Crystal record: In2Ga2BAs5 (Cm)

The starting structure is that of GaAs (F-43m), with 2/5 of the Ga replaced by In and 1/5 of the Ga replaced by B in one ordered arrangement.

Method
We optimised the atoms and lattice with plane-wave HSE06 in our DFT code, keeping the symmetry. We then ran r2SCAN+SOC (our DFT code) on the result. For comparison we relaxed it with r2SCAN (our DFT code).

Computing times, on virtual CPUs of a shared AMD EPYC server
Method | k-points | One run
HSE06 (our DFT code) | 7×7×7 | 5 min on 12 CPUs
r2SCAN (our DFT code) | 7×7×7 | 2.5 min on 2 CPUs
r2SCAN+SOC (our DFT code) | 7×7×7 | 4.5 min on 4 CPUs
HSEsol (VASP) | 4×4×4 | not given
One run is the wall time to compute the 10-atom cell from scratch, at fixed geometry with those k-points, plus any analysis of its bands, orbitals and charges, which differs between methods.

Properties
Property | HSE06 | r2SCAN | r2SCAN+SOC
Band gap (eV) | 0.78 | 0.41 | 0.35
Formation energy (eV/atom) | −0.215 | −0.230 | n/a
Volume per atom (Å³) | 22.76 | 22.76 | n/a
Harmonic-mean electron mass (m_e) | n/a | 0.239 | 0.242

In HSE06 the gap is nearly direct. Local-orbital PBEsol in the program GPAW disagrees on the band gap, giving 0.08 eV. PBEsol in our DFT code disagrees on the band gap, giving 0.09 eV.

Stability
At 0 K, PBEsol in our DFT code finds no imaginary vibration at the zone centre.

Structure
The crystal is monoclinic (Cm). Its primitive cell in POSCAR format:
In2Ga2BAs5
1.0
0 -3.9799 0
-6.6234 1.9899 -0.0357
-1.8523 -1.9899 -8.6451
B Ga As In
1 2 5 2
Direct
0.7896 0.1905 0.6113
0.0147 0.0142 0.9847
0.2024 0.8054 0.4007
0.3174 0.1331 0.4984
0.5782 0.9822 0.8257
0.769 0.781 0.243
0.9402 0.5039 0.6235
0.148 0.3481 0.0521
0.4081 0.5999 0.7837
0.5823 0.3917 0.2271